Computed properties of Ba2Pd4AuP3 (P-4m2)

This crystal was built from Ba2Pd4AuSb3 (P-4m2) by replacing Sb by P.

How was it computed?
Structure relaxed by r2SCAN in our DFT code. Relaxed separately: the hybrid HSE06 (our DFT code), PBEsol (our DFT code) and the machine-learned potential SevenNet-l3i5.

Computing times, on virtual CPUs of a shared Intel Xeon server
Method | k-points | One run
r2SCAN (our DFT code) | 7×7×3 | 2.4 min on 1 CPU
r2SCAN (VASP) | 7×7×3 | not given
PBEsol (our DFT code) | 7×7×3 | 1.7 min on 1 CPU
HSE06 (our DFT code) | 7×7×3 | 2.1 min on 6 CPUs
SevenNet-l3i5 | n/a | under 1 s on 1 CPU
One run is the wall time to compute the 10-atom cell from scratch, at fixed geometry with those k-points, plus any analysis of its bands, orbitals and charges, which differs between methods.

A machine-learned potential finds that this structure, once disturbed, distorts and gains at least 76 meV per atom. The formation energy's elemental references include orthorhombic P. HSE06 tends to make a metal's bands too wide and its moments too large, so a GGA is often nearer to measurement. The density of states is a broadened average over interpolated bands, and can be 20% or more from the value at the Fermi level itself.

Where are the atoms?
The crystal is tetragonal (P-4m2). Its primitive cell in extended XYZ format, in Å:
10
Lattice="4.4692 0 0 0 4.4692 0 0 0 10.0261" pbc="T T T"
Pd 0 0 0
Pd 2.235 2.235 0
Pd 0 2.235 6.468
Pd 2.235 0 3.558
P 0 0 5.013
P 0 2.235 8.866
P 2.235 0 1.16
Ba 0 2.235 2.541
Ba 2.235 0 7.485
Au 2.235 2.235 5.013

What does the calculation predict?
Property | r2SCAN | HSE06 | PBEsol | SevenNet-l3i5
Formation energy (eV/atom) | −0.726 | −0.745 | −0.700 | −0.658
Volume per atom (Å³) | 20.03 | 19.84 | 19.28 | 20.65
Density of states at E_F (states/eV per atom) | 0.49 | 0.37 | 0.48 | n/a

It has no band gap in r2SCAN. It has none in HSE06 either.

What is known of its stability?
At 0 K, SevenNet-l3i5 finds it unstable, with imaginary vibration at the zone centre (down to 69i cm⁻¹).